Relaxed structures: BAs

In BAs, one As atom in 16 was replaced by S or Se. All runs used one cell of 32 atoms, in which the atoms and the lattice relaxed.

S substituting for As in BAs (F-43m), 1 in 16, relaxed in PBEsol (GPAW):
{"group": "I-43m", "cell": {"a": 9.512}, "sites": [["As", "6b", 0, 0, 0.5], ["As", "24g", 0.0015, 0.2489, 0.7511], ["B", "8c", 0.1211, 0.1211, 0.1211], ["B", "24g", 0.1249, 0.3741, 0.3741], ["S", "2a", 0, 0, 0]]}

Se substituting for As in BAs (F-43m), 1 in 16, relaxed in PBEsol (GPAW):
{"group": "I-43m", "cell": {"a": 9.553}, "sites": [["As", "6b", 0, 0, 0.5], ["As", "24g", 0.0011, 0.2505, 0.7495], ["B", "8c", 0.1273, 0.1273, 0.1273], ["B", "24g", 0.1249, 0.375, 0.375], ["Se", "2a", 0, 0, 0]]}
